Computed properties of Li4MgHg2Ge (R3m)

The starting structure is that of Li2ZnGe (F-43m), with half of the Ge replaced by Mg and Zn replaced by Hg in one ordered arrangement.

How was it computed?
PBEsol: plane-wave DFT, gave the structure
PET-MAD-S 1.6: machine-learned potential, relaxed for itself

Computing times, on virtual CPUs of a shared Intel Xeon (Granite Rapids) server
Method | k-points | One run
PBEsol | 9×9×9 | 2.2 min on 1 CPU
r2SCAN+SOC | 9×9×9 | 5.8 min on 2 CPUs
PET-MAD-S 1.6 | n/a | under 1 s on 1 CPU
One run is the wall time to compute the 8-atom cell from scratch, at fixed geometry with those k-points, plus any analysis of its bands, orbitals and charges, which differs between methods.

The density of states is a broadened average over interpolated bands, and can be 20% or more from the value at the Fermi level itself.

What does the calculation predict?
Property | PBEsol | PET-MAD-S 1.6
Formation energy (eV/atom) | −0.344 | −0.300
Volume per atom (Å³) | 17.14 | 17.58
Bulk modulus (GPa) | 42 | 40
Density of states at E_F (states/eV per atom) | 0.25 | n/a
Shear modulus (GPa) | 21 | 15
Highest phonon at Γ (cm⁻¹) | 362 | 355

It has no band gap in PBEsol.

What is known of its stability?
At 0 K, PBEsol finds no imaginary vibration at the zone centre, though PET-MAD-S 1.6 finds a vibration that is very soft or unstable.

Where are the atoms?
The crystal is trigonal (R3m). Its primitive cell in POSCAR format:
Li4MgHg2Ge
1.0
2.2795 -3.9483 0
-2.2795 -3.9483 0
0 2.6322 -7.6163
Li Mg Ge Hg
4 1 1 2
Direct
0.3656 0.3656 0.0969
0.0003 0.0003 0.001
0.8812 0.8812 0.6436
0.5039 0.5039 0.5116
0.752 0.752 0.256
0.244 0.244 0.732
0.1244 0.1244 0.3731
0.6286 0.6286 0.8858